Relaxed structures: Al3PAs2

Films of Al3PAs2 with (11-20) faces were cut to different thicknesses. Each has the bulk's composition, and bare surfaces. Indices refer to the conventional cell of the ordered crystal (P3m1). On the cubic axes of the simpler crystal in which P and As aren't told apart, (11-20) is of the type {110}. The in-plane lattice was held at the bulk's, and all atoms relaxed.

The (11-20) surface of Al3PAs2 (P3m1), 4.0 Å film, relaxed in PBE (VASP):
12
Lattice="9.7961 0 0 0 6.9262 0 0 0 14.9995" pbc="T T F"
As 8.836 1.321 6.225
As 2.328 3.68 6.225
P 5.577 5.956 6.417
Al 0.131 3.271 7.244
Al 6.642 0.941 7.253
Al 3.424 5.609 7.27
Al 3.424 2.146 7.729
Al 6.642 4.405 7.746
Al 0.131 6.734 7.756
P 5.577 2.493 8.582
As 2.328 0.217 8.775
As 8.836 4.784 8.775

The (11-20) surface of Al3PAs2 (P3m1), 6.0 Å film, relaxed in PBE (VASP):
18
Lattice="9.7961 0 0 0 6.9262 0 0 0 16.999" pbc="T T F"
As 8.946 1.128 6.234
As 2.505 3.437 6.237
P 5.709 5.796 6.395
Al 6.606 0.971 6.933
Al 0.141 3.274 6.867
Al 3.436 5.597 6.891
As 2.329 0.186 8.5
Al 9.615 0.231 8.5
Al 3.188 2.535 8.5
P 5.606 2.474 8.5
Al 6.342 4.799 8.5
As 8.851 4.776 8.5
Al 6.606 0.971 10.066
Al 0.141 3.274 10.132
Al 3.436 5.597 10.108
P 5.709 5.796 10.604
As 8.946 1.128 10.765
As 2.505 3.437 10.762

The (11-20) surface of Al3PAs2 (P3m1), 8.0 Å film, relaxed in PBE (VASP):
24
Lattice="9.7961 0 0 0 6.9262 0 0 0 18.9985" pbc="T T F"
As 8.948 1.127 6.204
As 2.495 3.443 6.2
P 5.718 5.791 6.414
Al 0.172 3.217 6.969
Al 3.47 5.541 6.991
Al 6.657 0.921 7.059
Al 9.697 0.137 8.352
Al 3.237 2.451 8.353
Al 6.387 4.725 8.42
As 2.383 0.128 8.556
P 5.633 2.425 8.557
As 8.878 4.726 8.552
As 8.878 1.263 10.447
As 2.383 3.591 10.443
P 5.633 5.888 10.441
Al 6.387 1.262 10.579
Al 9.697 3.601 10.647
Al 3.237 5.914 10.645
Al 6.657 4.384 11.94
Al 3.47 2.078 12.007
Al 0.172 6.68 12.029
P 5.718 2.328 12.585
As 8.948 4.59 12.794
As 2.495 6.906 12.799
